RuPtNi2 (R-3m)

This crystal was modelled from FePtNi2 (R-3m; itself made from Ni3Fe by substitution) by replacing Fe by Co, then replacing Co by Ru.

Method
PBEsol: plane-wave DFT (VASP), gave the structure
PET-OMat-S: machine-learned potential, relaxed for itself

Computing times, on virtual CPUs of a shared server
Method | k-points | One run
PBEsol (VASP) | 16×16×16 | 2.3 min on 2 CPUs
PET-OMat-S | n/a | under 1 s on 1 CPU
One run is the wall time to compute the 4-atom cell from scratch, at fixed geometry with those k-points, plus any analysis of its bands, orbitals and charges, which differs between methods.

The density of states is a broadened average over interpolated bands, and can be 20% or more from the value at the Fermi level itself. The properties listed below are for a state with no moment on Ni. The Fermi velocity is from interpolated bands, which at times puts it 10 to 20% too low.

Structure
The crystal is trigonal (R-3m). Its primitive cell in POSCAR format:
RuPtNi2
1.0
0 -1.3177 2.2824
0 -1.3177 -2.2824
8.3015 1.3177 -0.7608
Ru Ni Pt
1 2 1
Direct
0 0 0
0.5058 0.2529 0.7587
0.4942 0.7471 0.2413
0 0.5 0.5

Properties
Property | Method and value
Formation energy (eV/atom) | PBEsol gives 0.045, PET-OMat-S gives 0.040
Volume per atom (Å³) | PBEsol gives 12.48, PET-OMat-S gives 12.92
Bulk modulus (GPa) | PET-OMat-S gives 228
Density of states at E_F (states/eV per atom) | PBEsol gives 1.33
Mean Fermi velocity (10⁵ m/s) | PBEsol gives 3.2

It has no band gap in PBEsol, and the states at the Fermi level are mainly Ni d and Ru d.

Stability
At 0 K, PET-OMat-S finds no imaginary vibration in a supercell of 64 atoms. In PBEsol it is unstable against its elements.